Sr2MnVO6 (C2/m)

The starting structure is that of Sr2ScSbO6 (P21/c), with Sc replaced by Mn, and Sb replaced by V.

Method
VASP relaxed the atoms and the lattice in PBE+U, with PBE PAW potentials (O, V_pv, Mn_pv, Sr_sv), a 520 eV cutoff, Gaussian smearing of 0.05 eV, U = 3.25 eV on V d, U = 3.9 eV on Mn d and 5×4×3 k-points along the computed cell's own vectors. r2SCAN was run once at that geometry, with no U, from the same starting spins. The spins are collinear and spin–orbit coupling is left out, so no moment has an orbital part. An atom's moment is the part within a sphere round it, so the atoms' moments needn't add up to the cell's. In a test, such moments on V to Ni lay typically 0.2 to 0.4 μB from measured ordered moments. In a test, a search of spin orders like the one below ended with antiparallel spins for three in four known antiferromagnets, and with parallel ones for seven in eight ferromagnets.

Computing times, on virtual CPUs of a shared Intel Xeon server
Method | k-points | Work | Runs | Total CPU time
PBE+U (VASP) | 5×4×3 | 1 cell of 20 atoms, relaxed | 5 | 1.8 h
r2SCAN (VASP) | 5×4×3 | 1 cell of 20 atoms, fixed geometry | 1 | 41 min
A total includes any relaxation, mostly from another method's geometry, and further runs for band edges, spin states, other properties or references, whose cells and meshes can differ.

A machine-learned potential finds that the relaxed structure, once disturbed, distorts and gains about 9 meV per atom or more. The PBE+U formation energy is against the pure elements, each relaxed by the same method but with no U on V or Mn. It includes the fitted corrections of Wang et al. (2021) that the Materials Project uses: −0.687 eV for each O, −1.700 eV for each V and −1.668 eV for each Mn. In a test on known compounds, such values lay typically 0.05 eV per atom from measured enthalpies, and over 0.18 in one case of ten. It doesn't show whether the crystal is stable against other compounds.

Structure
The crystal is monoclinic (C2/m). Its 20-atom cell in JSON:
{"lattice_angstrom": [[5.6318, 0.0, 0.014], [0.0, 5.5954, 0.0], [-5.6024, 0.0, 7.6363]], "species": ["O", "O", "O", "O", "O", "O", "O", "O", "O", "O", "O", "O", "V", "V", "Mn", "Mn", "Sr", "Sr", "Sr", "Sr"], "fractional": [[0.2166, 0.2381, 0.4798], [0.2166, 0.2619, 0.9798], [0.7834, 0.7619, 0.5202], [0.7834, 0.7381, 0.0202], [0.7834, 0.2619, 0.0202], [0.7834, 0.2381, 0.5202], [0.2166, 0.7381, 0.9798], [0.2166, 0.7619, 0.4798], [0.7073, 0.0, 0.2481], [0.7073, 0.5, 0.7481], [0.2927, 0.0, 0.7519], [0.2927, 0.5, 0.2519], [0.0, 0.0, 0.5], [0.0, 0.5, 0.0], [0.5, 0.5, 0.5], [0.5, 0.0, 0.0], [0.7496, 0.5, 0.2503], [0.7496, 0.0, 0.7503], [0.2504, 0.5, 0.7497], [0.2504, 0.0, 0.2497]]}

Spin moments in μB, in the same order of atoms:
PBE+U: 0.00 0.00 0.00 0.00 0.00 0.00 0.00 0.00 0.02 −0.02 0.02 −0.02 0.11 −0.11 3.77 −3.77 0.00 0.00 0.00 0.00
r2SCAN: 0.00 0.00 0.00 0.00 0.00 0.00 0.00 0.00 0.00 0.00 0.00 0.00 0.11 −0.11 3.60 −3.60 0.00 0.00 0.00 0.00

Results
Property | Method and value
Net spin moment of the 20-atom cell | PBE+U gives 0.00 μB, r2SCAN gives 0.00 μB
Formation energy | PBE+U gives −2.726 eV/atom
Volume | PBE+U gives 12.05 Å³ per atom

In PBE+U the state given has antiparallel spins that cancel, and a gap at the computed k-points. Its spins started with sizes of 5 μB on Mn. The crystal was first relaxed from a start with parallel spins, and one other pattern of signs was then tried at that geometry. That lay 5 meV per atom of Mn below the first state, so it was relaxed in its turn and is the one given. The first had parallel spins, with a net moment of 8.00 μB for this cell. So small a difference leaves the true order open. The relaxation kept the symmetry of the atoms and their starting spins. Any distortions of under 0.02 Å were then averaged out. The crystal started in the space group P21/c and ended in C2/m. That change may belong to this one state at 0 K, and need not be seen in a sample.